Trigonal NaSr2O6I from first principles

NaSr2O6I was derived from KSr2O6I (R-3) by replacing K by Na.

Structure relaxed by r2SCAN in our DFT code. Also run on that structure: the hybrid HSE06 (VASP). Relaxed separately: PBEsol (VASP).

Computing times, on virtual CPUs of a shared AMD EPYC server
Method | k-points | One run
r2SCAN (our DFT code) | 5×5×5 | 24 s on 1 CPU
PBEsol (VASP) | 5×5×5 | not given
r2SCAN+D4 (our DFT code) | 5×5×5 | 14 s on 1 CPU
rMGGAC (VASP) | 5×5×5 | not given
MN15 (VASP) | 3×3×3 | not given
HSE06 (VASP) | 3×3×3 | not given
HSE06+BSE (VASP) | 5×5×5 | not given
One run is the wall time to compute the 10-atom cell from scratch, at fixed geometry with those k-points, plus any analysis of its bands, orbitals and charges, which differs between methods. The time of a method with +BSE in its name includes its semilocal bands and screening, but not the run whose gap it borrows.

Spin-orbit coupling is left out of the properties listed below, though the crystal holds I. The formation energy's elemental references include the I2 molecule.

Property | r2SCAN | HSE06 | PBEsol
Band gap (eV) | 3.59 | 4.66 | 2.74
Formation energy (eV/atom) | −2.007 | n/a | −1.953
Volume per atom (Å³) | 13.49 | n/a | 13.51
Mean static permittivity | 12.2 | n/a | 13.3
Harmonic-mean electron mass (m_e) | 0.596 | n/a | 0.580
Long-wavelength refractive index | 1.78 | n/a | 1.86

In r2SCAN the gap is indirect; the valence edge is mainly O p. MN15 typically makes a semiconductor's gap 1.1 eV too wide. The hybrid MN15 in the program VASP disagrees on the band gap, giving 6.64 eV. Excitons were added by the Bethe-Salpeter equation (HSE06+BSE, in VASP), on r2SCAN bands moved rigidly to the gap of HSE06. In tests, such excitons' binding energies lay 10 to 90% above those of published calculations. The ions are held still. In a polar crystal their screening weakens the real binding, at times severalfold if it is well under 1 eV. The equation's k-mesh and limited bands can put its refractive index 5% off, or 10% near the absorption edge. HSE06's gap is often 1 to 3 eV too narrow in a wide-gap crystal, and about 1 eV in a thin film, which puts the excitons too low by as much, and an index up to 15% too high. In HSE06+BSE, the lowest direct exciton's binding energy is 1.60 eV and the mean refractive index at 589 nm is 1.88. The binding energy counts from the smallest direct gap, and that exciton is dark or weak.

A sample of this composition has been made, with a cell that fits P21/c (Kubel et al., 2013).

At 0 K, r2SCAN finds no imaginary vibration at the zone centre, though PBEsol finds it unstable against strain.

The crystal is trigonal (R-3). Its primitive cell in extended XYZ format, in Å:
10
Lattice="-2.6704 -4.1109 2.9078 -5.699 -0.0868 0 -2.6704 -4.1109 -2.9078" pbc="T T T"
O -7.025 -3.952 1.104
O -4.015 -4.357 -1.104
O -6.637 -4.466 -1.476
O -4.402 -3.843 1.476
O -5.487 -5.994 0.372
O -5.553 -2.314 -0.372
Na 0 0 0
Sr -2.78 -2.093 0
Sr -8.259 -6.216 0
I -5.52 -4.154 0

Na has 6 O at 2.26 Å; I has 6 O at 1.88 Å.